Relaxed structures: AlScO3

Sheets with different numbers of (0001) layers were taken from layered AlScO3, stacked as in the bulk. Indices refer to the conventional cell of the ordered crystal (P3m1). Each sheet stands free in vacuum, and its atoms and in-plane lattice relaxed.

A sheet of AlScO3 (P3m1), 1 layer, relaxed in PBE+D3(BJ) (VASP):
5
Lattice="3.1226 0 0 -1.5613 2.7043 0 0 0 17.2652" pbc="T T F"
O 0 1.803 6.344
Al 0 0 6.9
O 0 0 8.603
Sc 0 1.803 9.976
O 1.561 0.901 10.788

A sheet of AlScO3 (P3m1), 2 layers, relaxed in PBE+D3(BJ) (VASP):
10
Lattice="3.1266 0 0 -1.5633 2.7077 0 0 0 23.8097" pbc="T T F"
O 0 1.805 6.153
Al 0 0 6.696
O 0 0 8.406
Sc 0 1.805 9.762
O 1.563 0.903 10.577
O 0 1.805 13.119
Al 0 0 13.643
O 0 0 15.353
Sc 0 1.805 16.709
O 1.563 0.903 17.528

A sheet of AlScO3 (P3m1), 3 layers, relaxed in PBE+D3(BJ) (VASP):
15
Lattice="3.1275 0 0 -1.5638 2.7085 0 0 0 30.3542" pbc="T T F"
O 0 1.806 6.066
Al 0 0 6.586
O 0 0 8.31
Sc 0 1.806 9.633
O 1.564 0.903 10.483
O 0 1.806 12.956
Al 0 0 13.431
O 0 0 15.154
Sc 0 1.806 16.475
O 1.564 0.903 17.325
O 0 1.806 19.801
Al 0 0 20.276
O 0 0 22.001
Sc 0 1.806 23.339
O 1.564 0.903 24.169

A sheet of AlScO3 (P3m1), 4 layers, relaxed in PBE+D3(BJ) (VASP):
20
Lattice="3.128 0 0 -1.564 2.7089 0 0 0 36.8988" pbc="T T F"
O 0 1.806 6.012
Al 0 0 6.52
O 0 0 8.252
Sc 0 1.806 9.561
O 1.564 0.903 10.425
O 0 1.806 12.859
Al 0 0 13.31
O 0 0 15.04
Sc 0 1.806 16.346
O 1.564 0.903 17.21
O 0 1.806 19.635
Al 0 0 20.085
O 0 0 21.815
Sc 0 1.806 23.121
O 1.564 0.903 23.986
O 0 1.806 26.423
Al 0 0 26.874
O 0 0 28.607
Sc 0 1.806 29.933
O 1.564 0.903 30.77
